Crystal record: ScInAl2N4 (I-4)

The starting structure is that of InAlN2 (I-42d), with half of the In replaced by Sc in one ordered arrangement.

The geometry is from PBEsol (420 eV cutoff) under symmetry constraints. Single-point runs followed with the hybrid HSE06. Values from the machine-learned potential PET-OMAD-S and r2SCAN follow a separate relaxation.

Computing times, on virtual CPUs of a shared Intel Xeon (Granite Rapids) server
Method | k-points | One run
PBEsol | 8×8×8 | 1.8 min on 1 CPU
r2SCAN | 8×8×8 | 2.8 min on 2 CPUs
HSE06 | 4×4×4 | 2.8 min on 2 CPUs
PET-OMAD-S | n/a | under 1 s on 1 CPU
One run is the wall time to compute the 8-atom cell from scratch, at fixed geometry with those k-points, plus any analysis of its bands, orbitals and charges, which differs between methods.

Band gap (eV): PBEsol gives 2.55, HSE06 gives 3.79, r2SCAN gives 3.03
Formation energy (eV/atom): PBEsol gives −1.113, PET-OMAD-S gives −1.140
Volume per atom (Å³): PBEsol gives 12.44, PET-OMAD-S gives 12.47, r2SCAN gives 12.50
Mean static permittivity: PBEsol gives 10.9
Bulk modulus (GPa): PBEsol gives 168, PET-OMAD-S gives 164
Harmonic-mean electron mass (m_e): PBEsol gives 0.312
Mean electronic permittivity: PBEsol gives 6.02
Shear modulus (GPa): PBEsol gives 71, PET-OMAD-S gives 65
Debye temperature from elasticity (K): PBEsol gives 569, PET-OMAD-S gives 549
Highest TO phonon at Γ (cm⁻¹): PBEsol gives 670, PET-OMAD-S gives 665

In PBEsol the gap is indirect; the valence edge is mainly N p; the conduction edge is mainly N s and In s.

At 0 K, PBEsol finds no imaginary vibration at the zone centre.

Tetragonal, I-4 (No. 82), with a = 4.685 Å, c = 9.072 Å
N 8g (0.257, 0.210, 0.121)
Al 2d (1/2, 0, 1/4), 2a (0, 0, 0)
Sc 2b (0, 0, 1/2)
In 2c (0, 1/2, 1/4)

Sc has 4 N at 2.09 Å; Al has 4 N at 1.90 to 1.91 Å; In has 4 N at 2.16 Å.